Relaxed structures: Cd4SSeTe2

Biaxial strain was applied to Cd4SSeTe2 in the (001) plane. Positive strain is tensile. Indices refer to the conventional cell of the ordered crystal (Pm). On the hexagonal axes of the simpler crystal in which S and Se aren't told apart, (001) is of the type {10-10}. The atoms and the rest of the lattice relaxed, so that the only stress is the imposed one.

Cd4SSeTe2 (Pm), -3% biaxial strain in the (001) plane, relaxed in PBEsol:
{"group": "Pm", "cell": {"a": 6.984, "b": 4.268, "c": 7.865, "beta": 90.43}, "sites": [["Cd", "1a", 0.5125, 0, 0.6633], ["Cd", "1a", 0.9766, 0, 0.0156], ["Cd", "1b", 0.527, 0.5, 0.1627], ["Cd", "1b", 0.9736, 0.5, 0.496], ["S", "1b", 0.8845, 0.5, 0.1768], ["Se", "1a", 0.8844, 0, 0.6802], ["Te", "1a", 0.3738, 0, 0.9892], ["Te", "1b", 0.3717, 0.5, 0.4828]]}

Cd4SSeTe2 (Pm), -1.5% biaxial strain in the (001) plane, relaxed in PBEsol:
{"group": "Pm", "cell": {"a": 7.092, "b": 4.334, "c": 7.735, "beta": 90.19}, "sites": [["Cd", "1a", 0.5128, 0, 0.6658], ["Cd", "1a", 0.9787, 0, 0.0119], ["Cd", "1b", 0.5287, 0.5, 0.1648], ["Cd", "1b", 0.9766, 0.5, 0.493], ["S", "1b", 0.8825, 0.5, 0.1705], ["Se", "1a", 0.8812, 0, 0.6738], ["Te", "1a", 0.3728, 0, 0.997], ["Te", "1b", 0.3707, 0.5, 0.4899]]}

Cd4SSeTe2 (Pm), +1.5% biaxial strain in the (001) plane, relaxed in PBEsol:
{"group": "Pm", "cell": {"a": 7.308, "b": 4.466, "c": 7.48, "beta": 90.26}, "sites": [["Cd", "1a", 0.5148, 0, 0.3313], ["Cd", "1a", 0.9818, 0, 0.9937], ["Cd", "1b", 0.5326, 0.5, 0.833], ["Cd", "1b", 0.981, 0.5, 0.5115], ["S", "1b", 0.879, 0.5, 0.8407], ["Se", "1a", 0.876, 0, 0.3379], ["Te", "1a", 0.3705, 0, 0.9883], ["Te", "1b", 0.3683, 0.5, 0.497]]}

Cd4SSeTe2 (Pm), +3% biaxial strain in the (001) plane, relaxed in PBEsol:
{"group": "Pm", "cell": {"a": 7.363, "b": 4.532, "c": 7.416, "beta": 90.34}, "sites": [["Cd", "1a", 0.3317, 0, 0.5156], ["Cd", "1a", 0.9944, 0, 0.9834], ["Cd", "1b", 0.5119, 0.5, 0.983], ["Cd", "1b", 0.8335, 0.5, 0.5339], ["S", "1b", 0.8444, 0.5, 0.8773], ["Se", "1a", 0.342, 0, 0.8739], ["Te", "1a", 0.9831, 0, 0.3697], ["Te", "1b", 0.4924, 0.5, 0.3673]]}

Cd4SSeTe2 (Pm), +3% biaxial strain in the (001) plane, other dimensions held, relaxed in PBEsol:
{"group": "Pm", "cell": {"a": 7.416, "b": 4.532, "c": 7.609, "beta": 90.04}, "sites": [["Cd", "1a", 0.5143, 0, 0.3326], ["Cd", "1a", 0.9822, 0, 0.9926], ["Cd", "1b", 0.5314, 0.5, 0.8337], ["Cd", "1b", 0.9813, 0.5, 0.5102], ["S", "1b", 0.8778, 0.5, 0.8383], ["Se", "1a", 0.8753, 0, 0.3364], ["Te", "1a", 0.3721, 0, 0.9908], ["Te", "1b", 0.3696, 0.5, 0.4988]]}
